Relaxed structures: AgAl3

In AgAl3, every Ag atom was replaced by Ti, V or Cu. Each began in the structure of AgAl3, and the atoms and the lattice relaxed within its symmetry.

VAl3 (I4/mmm), relaxed in AM05 (VASP):
{"group": "I4/mmm", "cell": {"a": 3.738, "c": 8.244}, "sites": [["Al", "2a", 0, 0, 0], ["Al", "4d", 0, 0.5, 0.25], ["V", "2b", 0, 0, 0.5]]}

CuAl3 (I4/mmm), relaxed in AM05 (VASP):
{"group": "I4/mmm", "cell": {"a": 3.887, "c": 7.812}, "sites": [["Al", "2a", 0, 0, 0], ["Al", "4d", 0, 0.5, 0.25], ["Cu", "2b", 0, 0, 0.5]]}

VAl3 (I4/mmm), held on the lattice of AgAl3, relaxed in PBEsol (our DFT code):
{"group": "I4/mmm", "cell": {"a": 4.031, "c": 8.097}, "sites": [["Al", "2a", 0, 0, 0], ["Al", "4d", 0, 0.5, 0.25], ["V", "2b", 0, 0, 0.5]]}

VAl3 (I4/mmm), held on the lattice of AgAl3, relaxed in AM05 (VASP):
{"group": "I4/mmm", "cell": {"a": 4.026, "c": 8.088}, "sites": [["Al", "2a", 0, 0, 0], ["Al", "4d", 0, 0.5, 0.25], ["V", "2b", 0, 0, 0.5]]}

VAl3 (I4/mmm), held on the lattice of AgAl3, relaxed in r2SCAN (our DFT code):
{"group": "I4/mmm", "cell": {"a": 4.034, "c": 8.113}, "sites": [["Al", "2a", 0, 0, 0], ["Al", "4d", 0, 0.5, 0.25], ["V", "2b", 0, 0, 0.5]]}
